Relaxed structures: PbTiO3

One point defect at a time was put into PbTiO3: Ti vacancy; Pb vacancy; Li interstitial. The perfect cell has 30 atoms. Its lattice was held, and the atoms relaxed.

A neutral Ti vacancy in PbTiO3 (P4mm), 30-atom cell, relaxed in PBEsol (VASP):
29
Lattice="3.8752 3.8752 -4.1905 3.8752 -3.8752 -4.1905 -3.8752 0 -8.3811" pbc="T T T"
O 2.385 -1.938 -12.746
O 2.117 1.938 -12.635
Pb 0.233 -3.727 -12.116
Pb 0.233 -0.148 -12.116
Pb 3.839 -0.178 -11.808
O 0.042 1.938 -10.751
O -0.043 -1.938 -10.665
O 2.051 0.115 -10.673
O 5.736 -0.005 -10.523
Ti -1.814 1.938 -10.393
Ti -1.806 -1.938 -10.241
Ti 1.936 1.938 -10.186
O 3.755 1.938 -9.788
O 1.39 1.938 -8.389
Pb 3.937 0.036 -7.972
O 1.013 -1.938 -7.855
Pb -0.036 0.178 -7.618
O -1.825 -0.115 -6.482
O 3.834 1.938 -6.454
O 5.78 -0.017 -6.363
O 3.837 -1.938 -6.299
O 1.861 0.005 -6.333
O 0.109 1.938 -6.187
Ti 1.944 -1.938 -5.957
Ti 2.02 1.938 -5.892
O 1.973 -1.938 -4.165
O 1.973 1.938 -4.132
Pb 0.061 -0.036 -3.782
O 1.905 0.017 -2.172

A neutral Pb vacancy in PbTiO3 (P4mm), 30-atom cell, relaxed in PBEsol (VASP):
29
Lattice="3.8752 3.8752 -4.1905 3.8752 -3.8752 -4.1905 -3.8752 0 -8.3811" pbc="T T T"
Ti 1.932 -1.854 -14.225
Ti 1.932 1.854 -14.225
O 1.895 -1.766 -12.47
O 1.895 1.766 -12.47
Pb 3.936 0 -12.149
Pb -0.07 0 -11.958
O 5.811 0 -10.352
Ti 1.937 -2.02 -10.278
O 0.004 -1.843 -10.252
O 2.064 0 -10.3
O 0.004 1.843 -10.252
Ti 1.937 2.02 -10.278
O 2.337 -2.309 -8.49
O 2.337 2.309 -8.49
Pb -0.058 0 -8.071
Pb 3.904 0 -8.006
O 1.99 0 -6.574
O 0.075 -1.905 -6.539
O -1.892 0 -6.498
O 0.075 1.905 -6.539
O 5.725 0 -6.288
O 3.845 -1.963 -6.237
O 3.845 1.963 -6.237
Ti 1.878 -1.86 -5.972
Ti 1.878 1.86 -5.972
O 1.609 -1.547 -4.233
O 1.609 1.547 -4.233
Pb -0.031 0 -3.354
O 1.849 0 -2.003

A neutral Li interstitial in PbTiO3 (P4mm), 30-atom cell, spin-polarized, relaxed in PBEsol (VASP):
31
Lattice="3.8752 3.8752 -4.1905 3.8752 -3.8752 -4.1905 -3.8752 0 -8.3811" pbc="T T T"
Pb 3.847 0 -16.354
O 1.939 0 -14.617
Ti 1.923 -1.975 -14.317
Ti 1.923 1.975 -14.317
Pb 3.995 0 -12.826
O 1.933 -1.942 -12.516
O 1.933 1.942 -12.516
Pb -0.002 0 -12.064
O -0.011 -1.975 -10.442
O 3.888 -1.924 -10.419
O -1.931 0 -10.436
O 1.948 0 -10.425
O 5.8 0 -10.368
O 3.888 1.924 -10.419
O -0.011 1.975 -10.442
Li 3.876 0 -10.26
Ti 1.975 -1.918 -10.208
Ti 1.975 1.918 -10.208
O 1.899 -2.004 -8.388
O 1.899 2.004 -8.388
Pb 0.076 0 -7.907
Pb 3.869 0 -7.653
O 3.863 -1.94 -6.256
O -1.967 0 -6.292
O 1.933 0 -6.284
O 3.863 1.94 -6.256
Ti 1.92 -1.946 -5.894
Ti 1.92 1.946 -5.894
O 1.953 -1.903 -4.104
O 1.953 1.903 -4.104
Pb -0.065 0 -3.704
